Relaxed structures: RuPt2

One point defect at a time was put into RuPt2: Ru vacancy; Ru-on-Pt antisite; H interstitial. The perfect cell has 27 atoms. Its lattice was held, and the atoms relaxed.

A neutral Ru vacancy in RuPt2 (I4/mmm), 27-atom cell, relaxed in r2SCAN:
{"group": "I4/mmm", "cell": {"a": 8.208, "c": 11.774}, "sites": [["Pt", "4e", 0, 0, 0.3346], ["Pt", "16m", 0.1632, 0.1632, 0.1523], ["Pt", "16n", 0, 0.3311, 0.3367], ["Ru", "8h", 0.1654, 0.1654, 0.5], ["Ru", "8i", 0, 0.3401, 0]]}

A neutral Ru vacancy in RuPt2 (I4/mmm), 27-atom cell, relaxed in PBEsol:
{"group": "I4/mmm", "cell": {"a": 8.167, "c": 11.7}, "sites": [["Pt", "4e", 0, 0, 0.3349], ["Pt", "16m", 0.1634, 0.1634, 0.1534], ["Pt", "16n", 0, 0.3312, 0.3366], ["Ru", "8h", 0.1659, 0.1659, 0.5], ["Ru", "8i", 0, 0.3395, 0]]}

A neutral Ru vacancy in RuPt2 (I4/mmm), 27-atom cell, relaxed in r2SCAN+SOC:
{"group": "I4/mmm", "cell": {"a": 8.206, "c": 11.772}, "sites": [["Pt", "4e", 0, 0, 0.3347], ["Pt", "16m", 0.1633, 0.1633, 0.1526], ["Pt", "16n", 0, 0.3311, 0.3367], ["Ru", "8h", 0.1656, 0.1656, 0.5], ["Ru", "8i", 0, 0.3398, 0]]}

A neutral Ru-on-Pt antisite in RuPt2 (I4/mmm), 27-atom cell, relaxed in r2SCAN:
{"group": "I4mm", "cell": {"a": 8.208, "c": 11.774}, "sites": [["Pt", "2a", 0, 0, 0.3275], ["Pt", "8c", 0.165, 0.165, 0.8288], ["Pt", "8c", 0.1665, 0.1665, 0.5065], ["Pt", "8d", 0, 0.3307, 0.0064], ["Pt", "8d", 0, 0.3337, 0.326], ["Ru", "2a", 0, 0, 0.0132], ["Ru", "2a", 0, 0, 0.6666], ["Ru", "8c", 0.1632, 0.1632, 0.1637], ["Ru", "8d", 0, 0.3323, 0.6669]]}

A neutral Ru-on-Pt antisite in RuPt2 (I4/mmm), 27-atom cell, relaxed in PBEsol:
{"group": "I4mm", "cell": {"a": 8.167, "c": 11.7}, "sites": [["Pt", "2a", 0, 0, 0.3277], ["Pt", "8c", 0.1651, 0.1651, 0.829], ["Pt", "8c", 0.1665, 0.1665, 0.5061], ["Pt", "8d", 0, 0.3307, 0.006], ["Pt", "8d", 0, 0.3336, 0.3266], ["Ru", "2a", 0, 0, 0.012], ["Ru", "2a", 0, 0, 0.6666], ["Ru", "8c", 0.1635, 0.1635, 0.1639], ["Ru", "8d", 0, 0.3326, 0.6668]]}

A neutral Ru-on-Pt antisite in RuPt2 (I4/mmm), 27-atom cell, relaxed in r2SCAN+SOC:
{"group": "I4mm", "cell": {"a": 8.206, "c": 11.772}, "sites": [["Pt", "2a", 0, 0, 0.3274], ["Pt", "8c", 0.165, 0.165, 0.8288], ["Pt", "8c", 0.1665, 0.1665, 0.5065], ["Pt", "8d", 0, 0.3309, 0.0063], ["Pt", "8d", 0, 0.3336, 0.3261], ["Ru", "2a", 0, 0, 0.0128], ["Ru", "2a", 0, 0, 0.6665], ["Ru", "8c", 0.1633, 0.1633, 0.1637], ["Ru", "8d", 0, 0.3322, 0.6669]]}

A neutral H interstitial in RuPt2 (I4/mmm), 27-atom cell, relaxed in r2SCAN:
{"group": "I4mm", "cell": {"a": 8.208, "c": 11.774}, "sites": [["H", "2a", 0, 0, 0.8212], ["Pt", "2a", 0, 0, 0.01], ["Pt", "2a", 0, 0, 0.3269], ["Pt", "8c", 0.1666, 0.1666, 0.5073], ["Pt", "8c", 0.17, 0.17, 0.8283], ["Pt", "8d", 0, 0.3332, 0.3271], ["Pt", "8d", 0, 0.3337, 0.0074], ["Ru", "2a", 0, 0, 0.6639], ["Ru", "8c", 0.167, 0.167, 0.1669], ["Ru", "8d", 0, 0.335, 0.6666]]}

A neutral H interstitial in RuPt2 (I4/mmm), 27-atom cell, relaxed in PBEsol:
{"group": "I4mm", "cell": {"a": 8.167, "c": 11.7}, "sites": [["H", "2a", 0, 0, 0.8313], ["Pt", "2a", 0, 0, 0.0091], ["Pt", "2a", 0, 0, 0.3271], ["Pt", "8c", 0.1665, 0.1665, 0.5066], ["Pt", "8c", 0.1701, 0.1701, 0.828], ["Pt", "8d", 0, 0.3332, 0.3272], ["Pt", "8d", 0, 0.3338, 0.0066], ["Ru", "2a", 0, 0, 0.6642], ["Ru", "8c", 0.167, 0.167, 0.1665], ["Ru", "8d", 0, 0.3348, 0.6663]]}

A neutral H interstitial in RuPt2 (I4/mmm), 27-atom cell, relaxed in r2SCAN+SOC:
{"group": "I4mm", "cell": {"a": 8.206, "c": 11.772}, "sites": [["H", "2a", 0, 0, 0.8181], ["Pt", "2a", 0, 0, 0.0102], ["Pt", "2a", 0, 0, 0.327], ["Pt", "8c", 0.1666, 0.1666, 0.5073], ["Pt", "8c", 0.1701, 0.1701, 0.8286], ["Pt", "8d", 0, 0.3332, 0.3272], ["Pt", "8d", 0, 0.3336, 0.0074], ["Ru", "2a", 0, 0, 0.6638], ["Ru", "8c", 0.1671, 0.1671, 0.167], ["Ru", "8d", 0, 0.335, 0.6668]]}
